Relaxed structures: Zn3Sb2

Biaxial strain was applied to Zn3Sb2 in the (010) plane. Positive strain is tensile. The atoms and the rest of the lattice relaxed, so that the only stress is the imposed one.

Zn3Sb2 (C2/m), relaxed in r2SCAN (VASP):
{"group": "C2/m", "cell": {"a": 16.511, "b": 4.436, "c": 7.623, "beta": 114.76}, "sites": [["Sb", "4i", 0.1133, 0.5, 0.2913], ["Sb", "4i", 0.1354, 0, 0.7987], ["Zn", "4i", 0.0406, 0, 0.381], ["Zn", "4i", 0.1359, 0.5, 0.9721], ["Zn", "4i", 0.21, 0, 0.5468]]}

Zn3Sb2 (C2/m), relaxed in PBEsol (VASP):
{"group": "C2/m", "cell": {"a": 16.42, "b": 4.41, "c": 7.559, "beta": 117.13}, "sites": [["Sb", "4i", 0.106, 0.5, 0.288], ["Sb", "4i", 0.1422, 0, 0.8101], ["Zn", "4i", 0.0394, 0, 0.3862], ["Zn", "4i", 0.1424, 0.5, 0.987], ["Zn", "4i", 0.2128, 0, 0.5499]]}

Zn3Sb2 (C2/m), relaxed in LDA (SIESTA):
{"group": "C2/m", "cell": {"a": 16.11, "b": 4.338, "c": 7.477, "beta": 117.43}, "sites": [["Sb", "4i", 0.1034, 0.5, 0.2816], ["Sb", "4i", 0.1453, 0, 0.8072], ["Zn", "4i", 0.0388, 0, 0.389], ["Zn", "4i", 0.14, 0.5, 0.9808], ["Zn", "4i", 0.212, 0, 0.5379]]}

Zn3Sb2 (C2/m), -2.4% biaxial strain in the (010) plane, relaxed in r2SCAN (VASP):
{"group": "C2/m", "cell": {"a": 16.115, "b": 4.502, "c": 7.44, "beta": 114.77}, "sites": [["Sb", "4i", 0.1089, 0.5, 0.293], ["Sb", "4i", 0.1381, 0, 0.8076], ["Zn", "4i", 0.0408, 0, 0.3829], ["Zn", "4i", 0.1389, 0.5, 0.9768], ["Zn", "4i", 0.2123, 0, 0.5493]]}

Zn3Sb2 (C2/m), -2.4% biaxial strain in the (010) plane, relaxed in PBEsol (VASP):
{"group": "C2/m", "cell": {"a": 16.025, "b": 4.485, "c": 7.378, "beta": 117.13}, "sites": [["Sb", "4i", 0.1016, 0.5, 0.2901], ["Sb", "4i", 0.1433, 0, 0.8195], ["Zn", "4i", 0.0406, 0, 0.3888], ["Zn", "4i", 0.1449, 0.5, 0.9926], ["Zn", "4i", 0.2154, 0, 0.5542]]}

Zn3Sb2 (C2/m), -2.4% biaxial strain in the (010) plane, relaxed in LDA (SIESTA):
{"group": "C2/m", "cell": {"a": 15.73, "b": 4.426, "c": 7.294, "beta": 117.5}, "sites": [["Sb", "4i", 0.0987, 0.5, 0.286], ["Sb", "4i", 0.1454, 0, 0.819], ["Zn", "4i", 0.0407, 0, 0.3927], ["Zn", "4i", 0.1448, 0.5, 0.9923], ["Zn", "4i", 0.2152, 0, 0.5461]]}

Zn3Sb2 (C2/m), -1.2% biaxial strain in the (010) plane, relaxed in r2SCAN (VASP):
{"group": "C2/m", "cell": {"a": 16.313, "b": 4.466, "c": 7.531, "beta": 114.77}, "sites": [["Sb", "4i", 0.111, 0.5, 0.2922], ["Sb", "4i", 0.1369, 0, 0.8033], ["Zn", "4i", 0.0406, 0, 0.3819], ["Zn", "4i", 0.138, 0.5, 0.9755], ["Zn", "4i", 0.2113, 0, 0.5483]]}

Zn3Sb2 (C2/m), -1.2% biaxial strain in the (010) plane, relaxed in PBEsol (VASP):
{"group": "C2/m", "cell": {"a": 16.222, "b": 4.444, "c": 7.468, "beta": 117.13}, "sites": [["Sb", "4i", 0.1038, 0.5, 0.2886], ["Sb", "4i", 0.1429, 0, 0.8144], ["Zn", "4i", 0.0398, 0, 0.3873], ["Zn", "4i", 0.1434, 0.5, 0.9892], ["Zn", "4i", 0.2141, 0, 0.5516]]}

Zn3Sb2 (C2/m), -1.2% biaxial strain in the (010) plane, relaxed in LDA (SIESTA):
{"group": "C2/m", "cell": {"a": 15.924, "b": 4.38, "c": 7.383, "beta": 117.5}, "sites": [["Sb", "4i", 0.1009, 0.5, 0.2832], ["Sb", "4i", 0.1453, 0, 0.8127], ["Zn", "4i", 0.0398, 0, 0.3907], ["Zn", "4i", 0.1431, 0.5, 0.9872], ["Zn", "4i", 0.2136, 0, 0.5419]]}

Zn3Sb2 (C2/m), +1.2% biaxial strain in the (010) plane, relaxed in r2SCAN (VASP):
{"group": "C2/m", "cell": {"a": 16.709, "b": 4.41, "c": 7.714, "beta": 114.77}, "sites": [["Sb", "4i", 0.1153, 0.5, 0.292], ["Sb", "4i", 0.1337, 0, 0.7958], ["Zn", "4i", 0.0409, 0, 0.381], ["Zn", "4i", 0.1342, 0.5, 0.971], ["Zn", "4i", 0.2092, 0, 0.5478]]}

Zn3Sb2 (C2/m), +1.2% biaxial strain in the (010) plane, relaxed in PBEsol (VASP):
{"group": "C2/m", "cell": {"a": 16.616, "b": 4.379, "c": 7.65, "beta": 117.13}, "sites": [["Sb", "4i", 0.1081, 0.5, 0.2879], ["Sb", "4i", 0.1412, 0, 0.8062], ["Zn", "4i", 0.0391, 0, 0.3853], ["Zn", "4i", 0.1408, 0.5, 0.9845], ["Zn", "4i", 0.2117, 0, 0.5487]]}

Zn3Sb2 (C2/m), +1.2% biaxial strain in the (010) plane, relaxed in LDA (SIESTA):
{"group": "C2/m", "cell": {"a": 16.31, "b": 4.303, "c": 7.563, "beta": 117.5}, "sites": [["Sb", "4i", 0.1055, 0.5, 0.2809], ["Sb", "4i", 0.1445, 0, 0.8029], ["Zn", "4i", 0.0385, 0, 0.388], ["Zn", "4i", 0.1383, 0.5, 0.9777], ["Zn", "4i", 0.2109, 0, 0.5361]]}

Zn3Sb2 (C2/m), +2.4% biaxial strain in the (010) plane, relaxed in r2SCAN (VASP):
{"group": "C2/m", "cell": {"a": 16.907, "b": 4.39, "c": 7.806, "beta": 114.77}, "sites": [["Sb", "4i", 0.1176, 0.5, 0.2925], ["Sb", "4i", 0.1315, 0, 0.7926], ["Zn", "4i", 0.0417, 0, 0.3813], ["Zn", "4i", 0.1332, 0.5, 0.9701], ["Zn", "4i", 0.2082, 0, 0.5485]]}

Zn3Sb2 (C2/m), +2.4% biaxial strain in the (010) plane, relaxed in PBEsol (VASP):
{"group": "C2/m", "cell": {"a": 16.813, "b": 4.353, "c": 7.741, "beta": 117.13}, "sites": [["Sb", "4i", 0.1104, 0.5, 0.2877], ["Sb", "4i", 0.1399, 0, 0.8021], ["Zn", "4i", 0.0389, 0, 0.3841], ["Zn", "4i", 0.1391, 0.5, 0.9815], ["Zn", "4i", 0.2104, 0, 0.5473]]}

Zn3Sb2 (C2/m), +2.4% biaxial strain in the (010) plane, relaxed in LDA (SIESTA):
{"group": "C2/m", "cell": {"a": 16.504, "b": 4.272, "c": 7.652, "beta": 117.5}, "sites": [["Sb", "4i", 0.1075, 0.5, 0.2815], ["Sb", "4i", 0.1432, 0, 0.7997], ["Zn", "4i", 0.0384, 0, 0.3881], ["Zn", "4i", 0.1386, 0.5, 0.9784], ["Zn", "4i", 0.21, 0, 0.5356]]}

Zn3Sb2 (C2/m), +2.4% biaxial strain in the (010) plane, other dimensions held, relaxed in r2SCAN (VASP):
{"group": "C2/m", "cell": {"a": 16.907, "b": 4.436, "c": 7.806, "beta": 114.77}, "sites": [["Sb", "4i", 0.118, 0.5, 0.295], ["Sb", "4i", 0.1307, 0, 0.795], ["Zn", "4i", 0.0423, 0, 0.3817], ["Zn", "4i", 0.131, 0.5, 0.969], ["Zn", "4i", 0.2084, 0, 0.5524]]}

Zn3Sb2 (C2/m), +2.4% biaxial strain in the (010) plane, other dimensions held, relaxed in PBEsol (VASP):
{"group": "C2/m", "cell": {"a": 16.813, "b": 4.41, "c": 7.741, "beta": 117.13}, "sites": [["Sb", "4i", 0.1107, 0.5, 0.2893], ["Sb", "4i", 0.1392, 0, 0.8038], ["Zn", "4i", 0.0396, 0, 0.3843], ["Zn", "4i", 0.1386, 0.5, 0.9808], ["Zn", "4i", 0.2106, 0, 0.5495]]}

Zn3Sb2 (C2/m), +2.4% biaxial strain in the (010) plane, other dimensions held, relaxed in LDA (SIESTA):
{"group": "C2/m", "cell": {"a": 16.504, "b": 4.339, "c": 7.652, "beta": 117.5}, "sites": [["Sb", "4i", 0.1079, 0.5, 0.2832], ["Sb", "4i", 0.1424, 0, 0.8017], ["Zn", "4i", 0.0394, 0, 0.3889], ["Zn", "4i", 0.1383, 0.5, 0.9777], ["Zn", "4i", 0.2101, 0, 0.5372]]}
